Relaxed structures: BiNbTe4

Films of BiNbTe4 with (110) faces were cut to different thicknesses. Each has the bulk's composition, and bare surfaces. Indices refer to the conventional cell of the ordered crystal (Imma). The in-plane lattice was held at the bulk's, and all atoms relaxed.

BiNbTe4 (Imma), relaxed in PBEsol (GPAW):
{"group": "Imma", "cell": {"a": 7.477, "b": 8.709, "c": 11.894}, "sites": [["Bi", "4b", 0, 0, 0.5], ["Nb", "4c", 0.25, 0.25, 0.25], ["Te", "8h", 0, 0.0102, 0.2446], ["Te", "8i", 0.2137, 0.25, 0.0167]]}

The (110) surface of BiNbTe4 (Imma), 5.7 Å film, relaxed in PBEsol (GPAW):
12
Lattice="8.2645 -0.0044 0 -0.2892 8.2594 0 0 0 16.2522" pbc="T T F"
Te 3.423 4.071 6.418
Te 7.826 7.451 6.377
Te 3.253 7.583 6.385
Bi 1.603 1.823 7.045
Te 7.644 3.866 7.076
Nb 1.406 5.523 7.268
Nb 3.586 7.78 8.984
Te 5.458 1.603 9.176
Bi 7.291 7.711 9.207
Te 5.108 5.815 9.834
Te 1.881 1.297 9.875
Te 1.592 5.863 9.867

The (110) surface of BiNbTe4 (Imma), 8.5 Å film, relaxed in PBEsol (GPAW):
18
Lattice="8.2645 -0.0044 0 -0.2892 8.2594 0 0 0 19.0952" pbc="T T F"
Te 7.777 7.317 6.472
Te 7.653 3.827 6.743
Te 3.403 3.987 6.657
Bi 1.41 1.685 6.803
Te 3.216 7.504 6.823
Nb 1.368 5.481 7.388
Te 5.401 1.459 9.054
Te 5.132 5.542 9.424
Nb 3.236 7.629 9.548
Bi 7.368 7.626 9.548
Te 1.629 1.456 9.672
Te 1.36 5.539 10.042
Nb 5.392 1.516 11.707
Bi 5.351 5.313 12.292
Te 3.256 7.754 12.273
Te 3.357 3.011 12.438
Te 7.373 3.167 12.352
Te 6.959 7.936 12.623

The (110) surface of BiNbTe4 (Imma), 11.4 Å film, relaxed in PBEsol (GPAW):
24
Lattice="8.2645 -0.0044 0 -0.2892 8.2594 0 0 0 21.9382" pbc="T T F"
Te 7.759 7.287 6.412
Te 3.403 3.873 6.855
Te 7.606 3.928 6.852
Te 3.15 7.593 6.944
Bi 1.281 1.686 6.977
Nb 1.439 5.509 7.469
Te 5.305 1.395 9.44
Bi 7.167 7.451 9.383
Te 4.954 5.367 9.459
Nb 3.306 7.542 9.692
Te 1.478 1.238 9.841
Te 1.273 5.498 10.078
Te 7.276 3.154 11.86
Te 3.277 3.1 12.097
Nb 5.304 1.052 12.246
Te 2.963 7.529 12.498
Te 7.245 7.739 12.479
Bi 5.239 5.456 12.555
Nb 7.272 2.988 14.469
Te 5.248 1.206 14.994
Bi 2.822 3.282 14.962
Te 0.71 1.086 15.083
Te 0.511 5.142 15.086
Te 5.424 4.87 15.526
